Relaxed structures: NbAl3

In NbAl3, every Al atom was replaced by Ti or Cu. Each began in the structure of NbAl3, and the atoms and the lattice relaxed within its symmetry.

NbAl3 (I4/mmm), relaxed in OFR2 (VASP):
{"group": "I4/mmm", "cell": {"a": 3.82, "c": 8.546}, "sites": [["Al", "2b", 0, 0, 0.5], ["Al", "4d", 0, 0.5, 0.25], ["Nb", "2a", 0, 0, 0]]}

NbTi3 (I4/mmm), relaxed in r2SCAN (VASP):
{"group": "I4/mmm", "cell": {"a": 3.998, "c": 8.769}, "sites": [["Nb", "2a", 0, 0, 0], ["Ti", "2b", 0, 0, 0.5], ["Ti", "4d", 0, 0.5, 0.25]]}

NbTi3 (I4/mmm), relaxed in LDA (GPAW):
{"group": "I4/mmm", "cell": {"a": 3.833, "c": 8.832}, "sites": [["Nb", "2a", 0, 0, 0], ["Ti", "2b", 0, 0, 0.5], ["Ti", "4d", 0, 0.5, 0.25]]}

NbTi3 (I4/mmm), relaxed in OFR2 (VASP):
{"group": "I4/mmm", "cell": {"a": 3.998, "c": 8.608}, "sites": [["Nb", "2a", 0, 0, 0], ["Ti", "2b", 0, 0, 0.5], ["Ti", "4d", 0, 0.5, 0.25]]}

NbCu3 (started in I4/mmm), relaxed in LDA (GPAW):
{"group": "Fm-3m", "cell": {"a": 5.854}, "sites": [["Cu", "4b", 0, 0, 0.5], ["Cu", "8c", 0.25, 0.25, 0.25], ["Nb", "4a", 0, 0, 0]]}

NbCu3 (started in I4/mmm), relaxed in OFR2 (VASP):
{"group": "Fm-3m", "cell": {"a": 5.918}, "sites": [["Cu", "4b", 0, 0, 0.5], ["Cu", "8c", 0.25, 0.25, 0.25], ["Nb", "4a", 0, 0, 0]]}

NbCu3 (I4/mmm), held on the lattice of NbAl3, relaxed in r2SCAN (VASP):
{"group": "I4/mmm", "cell": {"a": 3.831, "c": 8.57}, "sites": [["Cu", "2b", 0, 0, 0.5], ["Cu", "4d", 0, 0.5, 0.25], ["Nb", "2a", 0, 0, 0]]}

NbCu3 (I4/mmm), held on the lattice of NbAl3, relaxed in PBEsol (Quantum ESPRESSO):
{"group": "I4/mmm", "cell": {"a": 3.82, "c": 8.564}, "sites": [["Cu", "2b", 0, 0, 0.5], ["Cu", "4d", 0, 0.5, 0.25], ["Nb", "2a", 0, 0, 0]]}

NbCu3 (I4/mmm), held on the lattice of NbAl3, relaxed in LDA (GPAW):
{"group": "I4/mmm", "cell": {"a": 3.794, "c": 8.511}, "sites": [["Cu", "2b", 0, 0, 0.5], ["Cu", "4d", 0, 0.5, 0.25], ["Nb", "2a", 0, 0, 0]]}

NbCu3 (I4/mmm), held on the lattice of NbAl3, relaxed in OFR2 (VASP):
{"group": "I4/mmm", "cell": {"a": 3.82, "c": 8.546}, "sites": [["Cu", "2b", 0, 0, 0.5], ["Cu", "4d", 0, 0.5, 0.25], ["Nb", "2a", 0, 0, 0]]}
